Relaxed structures: In3Bi3S8

In In3Bi3S8, one In atom in 6 (6-fold site) was replaced by Zn, Cd or Pb. All runs used one cell of 28 atoms, in which the atoms and the lattice relaxed.

Zn substituting for In (6-fold site) in In3Bi3S8 (R-3m), 1 in 6, relaxed in r2SCAN (VASP):
{"group": "R-3m", "cell": {"a": 8.057, "c": 39.19}, "sites": [["Bi", "18h", 0.0026, 0.5013, 0.7486], ["In", "3b", 0, 0, 0.5], ["In", "6c", 0, 0, 0.1889], ["In", "6c", 0, 0, 0.309], ["S", "6c", 0, 0, 0.1237], ["S", "6c", 0, 0, 0.3748], ["S", "18h", 0.0168, 0.5084, 0.1263], ["S", "18h", 0.0286, 0.5143, 0.6279], ["Zn", "3a", 0, 0, 0]]}

Zn substituting for In (6-fold site) in In3Bi3S8 (R-3m), 1 in 6, relaxed in PBEsol (VASP):
{"group": "R-3m", "cell": {"a": 7.994, "c": 38.998}, "sites": [["Bi", "18h", 0.0023, 0.5012, 0.7485], ["In", "3b", 0, 0, 0.5], ["In", "6c", 0, 0, 0.1888], ["In", "6c", 0, 0, 0.3089], ["S", "6c", 0, 0, 0.1236], ["S", "6c", 0, 0, 0.3747], ["S", "18h", 0.0183, 0.5091, 0.1262], ["S", "18h", 0.0299, 0.515, 0.6284], ["Zn", "3a", 0, 0, 0]]}

Cd substituting for In (6-fold site) in In3Bi3S8 (R-3m), 1 in 6, relaxed in r2SCAN (VASP):
{"group": "R-3m", "cell": {"a": 8.044, "c": 39.897}, "sites": [["Bi", "18h", 0.0003, 0.5001, 0.2502], ["Cd", "3a", 0, 0, 0], ["In", "3b", 0, 0, 0.5], ["In", "6c", 0, 0, 0.188], ["In", "6c", 0, 0, 0.3112], ["S", "6c", 0, 0, 0.1237], ["S", "6c", 0, 0, 0.3752], ["S", "18h", 0.0149, 0.5074, 0.6252], ["S", "18h", 0.0184, 0.5092, 0.1268]]}

Cd substituting for In (6-fold site) in In3Bi3S8 (R-3m), 1 in 6, relaxed in PBEsol (VASP):
{"group": "R-3m", "cell": {"a": 7.992, "c": 39.627}, "sites": [["Bi", "18h", 0.0003, 0.5002, 0.2502], ["Cd", "3a", 0, 0, 0], ["In", "3b", 0, 0, 0.5], ["In", "6c", 0, 0, 0.1879], ["In", "6c", 0, 0, 0.3109], ["S", "6c", 0, 0, 0.1235], ["S", "6c", 0, 0, 0.3753], ["S", "18h", 0.0171, 0.5086, 0.6255], ["S", "18h", 0.0192, 0.5096, 0.1268]]}

Pb substituting for In (6-fold site) in In3Bi3S8 (R-3m), 1 in 6, relaxed in r2SCAN (VASP):
{"group": "R-3m", "cell": {"a": 8.158, "c": 39.667}, "sites": [["Bi", "18h", 0.0044, 0.5022, 0.2492], ["In", "3b", 0, 0, 0.5], ["In", "6c", 0, 0, 0.1889], ["In", "6c", 0, 0, 0.3104], ["Pb", "3a", 0, 0, 0], ["S", "6c", 0, 0, 0.1231], ["S", "6c", 0, 0, 0.3748], ["S", "18h", 0.0009, 0.5004, 0.3782], ["S", "18h", 0.0236, 0.5118, 0.127]]}

Pb substituting for In (6-fold site) in In3Bi3S8 (R-3m), 1 in 6, relaxed in PBEsol (VASP):
{"group": "R-3m", "cell": {"a": 8.07, "c": 39.667}, "sites": [["Bi", "18h", 0.0045, 0.5023, 0.2492], ["In", "3b", 0, 0, 0.5], ["In", "6c", 0, 0, 0.1881], ["In", "6c", 0, 0, 0.3106], ["Pb", "3a", 0, 0, 0], ["S", "6c", 0, 0, 0.1233], ["S", "6c", 0, 0, 0.3751], ["S", "18h", 0.0019, 0.5009, 0.6215], ["S", "18h", 0.0211, 0.5105, 0.1274]]}
